Relaxed structures: Cd4SnSe5

In Cd4SnSe5, one Cd atom in 12 (site 1 of 2) was replaced by Al, Zn or Bi. All runs used one cell of 30 atoms, in which the atoms and the lattice relaxed.

Al substituting for Cd (site 1 of 2) in Cd4SnSe5 (C2/m), 1 in 12, relaxed in r2SCAN:
30
Lattice="0 7.024 0.0005 -6.0859 -3.512 -0.0002 -0.0003 -2.3401 16.5932" pbc="T T T"
Sn -4.057 0.016 0.008
Sn -6.071 3.503 0.007
Sn -2.043 3.503 0.007
Se -4.057 -2.518 1.935
Se -5.932 1.255 1.943
Se -2.183 1.255 1.943
Cd -2.028 -1.171 3.439
Al -4.057 2.34 3.44
Cd -0.001 2.341 3.439
Se -5.934 -3.6 4.921
Se -4.057 0.169 4.93
Se -2.18 3.424 4.922
Cd -4.057 -2.386 6.695
Cd -6.041 1.199 6.699
Cd -2.075 1.199 6.7
Se -2.024 -1.169 8.21
Se -0.004 2.343 8.211
Se -4.057 2.354 8.355
Cd -4.058 -0.013 9.886
Cd -0.016 0.01 9.905
Cd -2.013 3.522 9.906
Se -4.057 -2.297 11.563
Se -6.072 1.15 11.561
Se -2.043 1.149 11.56
Cd -2.002 -1.186 13.12
Cd -0.027 2.326 13.12
Cd -4.058 2.374 13.105
Se -6.083 -3.517 14.775
Se -2.032 3.507 14.776
Se -4.058 0.003 14.932

Al substituting for Cd (site 1 of 2) in Cd4SnSe5 (C2/m), 1 in 12, relaxed in PBEsol:
30
Lattice="0.0002 6.9543 0.0017 -6.029 -3.4773 -0.0007 -0.0003 -2.3142 16.3783" pbc="T T T"
Sn -4.019 0 0.007
Sn -6.026 3.474 0.011
Sn -2.011 3.474 0.01
Se -4.021 -2.469 1.894
Se -5.897 1.233 1.903
Se -2.143 1.232 1.902
Cd -2.008 -1.159 3.397
Al -4.019 2.317 3.39
Cd -0.002 2.318 3.397
Se -5.885 -3.559 4.858
Se -4.018 0.158 4.866
Se -2.151 3.396 4.858
Cd -4.02 -2.354 6.607
Cd -5.99 1.184 6.611
Cd -2.049 1.183 6.611
Se -2.007 -1.159 8.108
Se -0.007 2.319 8.109
Se -4.022 2.328 8.246
Cd -4.019 -0.01 9.765
Cd -0.013 0.012 9.783
Cd -1.997 3.488 9.783
Se -4.018 -2.281 11.415
Se -6.02 1.145 11.418
Se -2.014 1.145 11.415
Cd -4.02 2.338 12.949
Cd -1.995 -1.165 12.96
Cd -0.015 2.313 12.961
Se -6.027 -3.475 14.591
Se -2.015 3.478 14.592
Se -4.02 0.008 14.705

Zn substituting for Cd (site 1 of 2) in Cd4SnSe5 (C2/m), 1 in 12, relaxed in r2SCAN:
30
Lattice="0 7.02 -0.0012 -6.0752 -3.51 0.0005 0.0001 -2.3427 16.5188" pbc="T T T"
Sn -4.05 -0.006 0.044
Sn -0.002 0.002 0.041
Sn -2.023 3.512 0.04
Se -4.05 -2.417 1.845
Se -5.997 1.217 1.856
Se -2.103 1.217 1.857
Cd -2.024 -1.17 3.421
Cd -0.001 2.34 3.42
Zn -4.05 2.33 3.463
Se -5.99 -3.559 4.937
Se -4.05 0.094 4.942
Se -2.111 3.462 4.936
Cd -4.05 -2.344 6.619
Cd -2.023 1.168 6.616
Cd -0.002 4.678 6.616
Se -2.022 -1.173 8.208
Se -0.002 2.337 8.207
Se -4.049 2.341 8.275
Cd -6.073 -3.514 9.862
Cd -4.05 0 9.856
Cd -2.027 3.506 9.861
Se -4.051 -2.324 11.509
Se -2.024 1.155 11.507
Se -0.002 4.665 11.506
Cd -2.022 -1.174 13.108
Cd -4.05 2.341 13.098
Cd -0.003 2.336 13.107
Se -6.072 -3.512 14.726
Se -2.028 3.508 14.724
Se -4.05 0.006 14.788

Zn substituting for Cd (site 1 of 2) in Cd4SnSe5 (C2/m), 1 in 12, relaxed in PBEsol:
30
Lattice="0.0001 6.9421 0.0017 -6.0131 -3.4711 -0.001 0.0003 -2.31 16.3297" pbc="T T T"
Sn -4.009 -0.013 0.042
Sn -0.011 0.007 0.041
Sn -1.993 3.478 0.043
Se -4.008 -2.391 1.814
Se -5.945 1.195 1.818
Se -2.073 1.196 1.819
Cd -2.004 -1.155 3.395
Zn -4.008 2.316 3.439
Cd 0 2.316 3.396
Se -5.926 -3.521 4.861
Se -4.009 0.098 4.867
Se -2.091 3.422 4.863
Cd -4.009 -2.307 6.547
Cd -2.002 1.158 6.549
Cd -0.002 4.629 6.55
Se -2.002 -1.155 8.116
Se -0.001 2.315 8.117
Se -4.007 2.318 8.176
Cd -6.011 -3.471 9.742
Cd -4.009 0.005 9.74
Cd -2.006 3.472 9.743
Se -4.01 -2.297 11.39
Se -2 1.153 11.392
Se -0.007 4.624 11.391
Cd -6.01 -1.153 12.947
Cd -2.007 -1.153 12.947
Cd -4.008 2.313 12.939
Se -6.01 -3.469 14.577
Se -4.008 0.006 14.621
Se -2.006 3.473 14.579

Bi substituting for Cd (site 1 of 2) in Cd4SnSe5 (C2/m), 1 in 12, relaxed in r2SCAN:
30
Lattice="0 7.0919 -0.0005 -6.1398 -3.5459 0.0003 0 -2.3652 16.7035" pbc="T T T"
Se -4.093 -2.307 1.797
Se -1.997 1.153 1.802
Se -0.049 4.699 1.802
Bi -4.093 2.364 3.429
Cd -2.046 -1.182 3.48
Cd 0 2.364 3.48
Se -4.093 -0.042 5.115
Se -0.036 0.022 5.12
Se -2.011 3.568 5.12
Cd -4.093 -2.386 6.815
Cd -6.121 1.192 6.815
Cd -2.066 1.192 6.815
Se -6.138 -1.181 8.369
Se -2.048 -1.181 8.369
Se -4.093 2.363 8.383
Cd -4.093 -0.007 9.987
Cd -0.005 0.002 9.987
Cd -2.042 3.548 9.987
Se -4.093 -2.365 11.648
Se -6.137 1.182 11.647
Se -2.049 1.182 11.647
Cd -2.043 -1.185 13.171
Cd -4.093 2.367 13.174
Cd -0.004 2.361 13.171
Se -6.139 -3.55 14.88
Se -4.093 -0.001 14.872
Se -2.048 3.542 14.879
Sn -4.093 -2.359 16.615
Sn -6.134 1.178 16.614
Sn -2.052 1.178 16.614

Bi substituting for Cd (site 1 of 2) in Cd4SnSe5 (C2/m), 1 in 12, relaxed in PBEsol:
30
Lattice="0 7.0204 -0.0006 -6.0775 -3.5102 0.0003 0 -2.3417 16.5028" pbc="T T T"
Se -4.052 -2.276 1.763
Se -1.972 1.139 1.765
Se -0.054 4.65 1.765
Cd -2.025 -1.171 3.436
Bi -4.052 2.34 3.4
Cd 0 2.339 3.436
Se -4.051 -0.051 5.056
Se -0.045 0.029 5.06
Se -1.98 3.539 5.059
Cd -4.052 -2.368 6.737
Cd -6.054 1.182 6.737
Cd -2.049 1.182 6.737
Se -6.077 -1.171 8.266
Se -2.027 -1.171 8.266
Se -4.052 2.338 8.285
Cd -4.052 -0.01 9.874
Cd -0.007 0.003 9.875
Cd -2.019 3.514 9.875
Se -4.052 -2.344 11.507
Se -6.072 1.168 11.506
Se -2.031 1.168 11.506
Cd -2.02 -1.175 13.021
Cd -4.052 2.345 13.027
Cd -0.006 2.335 13.021
Se -4.051 0 14.676
Se 0 -0.002 14.689
Se -2.026 3.508 14.689
Sn -4.052 -2.33 16.419
Sn -6.066 1.162 16.418
Sn -2.037 1.162 16.418
